Crystal record: ZrNbGaC (P-6m2)

ZrNbGaC was derived from ZrNbAlC (P-6m2) by replacing Al by Ga.

We optimised the atoms and lattice with plane-wave r2SCAN in our DFT code, keeping the symmetry. For comparison we relaxed it with the hybrid HSE06 (our DFT code) and PBEsol (our DFT code).

Computing times, on virtual CPUs of a shared AMD EPYC server
Method | k-points | One run
r2SCAN (our DFT code) | 13×13×3 | 50 s on 1 CPU
PBEsol (our DFT code) | 13×13×3 | 28 s on 1 CPU
r2SCAN+SOC (our DFT code) | 13×13×3 | 1.8 min on 1 CPU
r2SCAN-L (VASP) | 13×13×3 | not given
HISS (our DFT code) | 11×11×3 | 52 s on 6 CPUs
HSE06 (our DFT code) | 11×11×3 | 49 s on 6 CPUs
PBEsol+DMFT (w2dynamics) | 16×16×4 | not given
One run is the wall time to compute the 8-atom cell from scratch, at fixed geometry with those k-points, plus any analysis of its bands, orbitals and charges, which differs between methods. DMFT's k-points and times are for primitive cells, which can have fewer atoms, and one run covers its bands and all the iterations of its loop.

The formation energy's elemental references include diamond-cubic C. The resistivity is only the part that phonons cause in a perfect, ordered crystal, by the Boltzmann equation with harmonic phonons and no thermal expansion. In tests, half of 74 compounds measured 1.1 to 2 times r2SCAN's value, or 1.2 to 2.1 times PBEsol's, in part from their defects. A quarter measured more, carbides often several times as much, and a few about a third less than was computed. The mean over directions is the inverse of the mean conductivity, and is near a polycrystal's value. HSE06 tends to make a metal's bands too wide and its moments too large, so a GGA is often nearer to measurement.

The crystal is hexagonal (P-6m2). Its primitive cell in fractional coordinates:
a, b, c = 3.218, 3.218, 13.885 Å; α, β, γ = 90°, 90°, 120°
C 0.6667 0.3333 0.2405
C 0.6667 0.3333 0.7595
Ga 0 0 0
Ga 0.3333 0.6667 0.5
Zr 0 0 0.3351
Zr 0 0 0.6649
Nb 0.3333 0.6667 0.154
Nb 0.3333 0.6667 0.846

At 0 K, r2SCAN finds no imaginary vibration in a supercell of 400 atoms, though the machine-learned potential PET-MAD-S 1.6 finds it unstable, with imaginary vibration in a supercell of 32 atoms (down to 46i cm⁻¹).

Method | Formation energy (eV/atom) | Volume per atom (Å³) | Resistivity from phonons at 300 K (mean over directions), in μΩ cm | Bulk modulus (GPa)
r2SCAN | −0.753 | 15.56 | 51.0 | n/a
HSE06 | −0.783 | 15.42 | n/a | n/a
PBEsol | −0.717 | 15.22 | 45.2 | 166

It has no band gap in r2SCAN, and the states at the Fermi level are mainly Zr d and Nb d. It has none in HISS or HSE06 either. Dynamical mean-field theory (PBEsol+DMFT in w2dynamics; U = 3 eV and J = 0.48 eV on Nb d) describes the paramagnet at 600 K. Such results depend on U and J. The paramagnet is a Fermi liquid. It has a mass enhancement of 1.0 and no large unscreened d moment.